Orthorhombic Cr2FeAl from first principles

The starting structure is a calculated one from the Alexandria database (agm003191167).

Structure relaxed by r2SCAN in the program VASP. Also run on that structure: RPA@r2SCAN (VASP). Relaxed separately: PBEsol (VASP) and the machine-learned potential SevenNet-0.

Computing times, on virtual CPUs of a shared Intel Xeon server
Method | k-points | One run
r2SCAN (VASP) | 13×13×13 | not given
r2SCAN (GPAW) | 13×13×13 | 5.4 min on 8 CPUs
PBEsol (VASP) | 13×13×13 | not given
rSCAN (VASP) | 13×13×13 | not given
RPA@r2SCAN (VASP) | n/a | not given
SevenNet-0 | n/a | under 1 s on 1 CPU
One run is the wall time to compute the 4-atom cell from scratch, at fixed geometry with those k-points, plus any analysis of its bands, orbitals and charges, which differs between methods. The RPA's time for a cell covers about twenty starts of its program, on the primitive cell and several k-meshes, which count as one run.

The properties listed below are for a state with no moment on Cr or Fe. The RPA's numerical error is about 5 meV per atom in a crystal with a clear gap and 15 in one without, or at times three times that, so it doesn't resolve smaller differences. Its formation energies count from magnetic elements whose own energies can be 0.1 to 0.2 eV per atom off. The density of states is a broadened average over interpolated bands, and can be 20% or more from the value at the Fermi level itself.

data_Cr2FeAl
_symmetry_space_group_name_H-M 'Immm'
_symmetry_Int_Tables_number 71
_cell_length_a 2.841
_cell_length_b 3.895
_cell_length_c 8.191
_cell_angle_alpha 90
_cell_angle_beta 90
_cell_angle_gamma 90
loop_
_atom_site_label
_atom_site_fract_x
_atom_site_fract_y
_atom_site_fract_z
Al1 0 0.5 0
Cr1 0 0 0.2411
Fe1 0.5 0 0

Formation energy (eV/atom): r2SCAN gives 0.104, PBEsol gives −0.155, RPA@r2SCAN gives −0.112, SevenNet-0 gives −0.196
Volume per atom (Å³): r2SCAN gives 11.33, PBEsol gives 11.26, SevenNet-0 gives 11.69
Bulk modulus (GPa): SevenNet-0 gives 193
Density of states within 0.4 eV of E_F (states/eV per atom): r2SCAN gives 0.67, PBEsol gives 0.77

It has no band gap in r2SCAN, and the states at the Fermi level are mainly Cr d and Fe d.

At 0 K, SevenNet-0 finds no imaginary vibration in a supercell of 64 atoms. In r2SCAN it is unstable against its elements.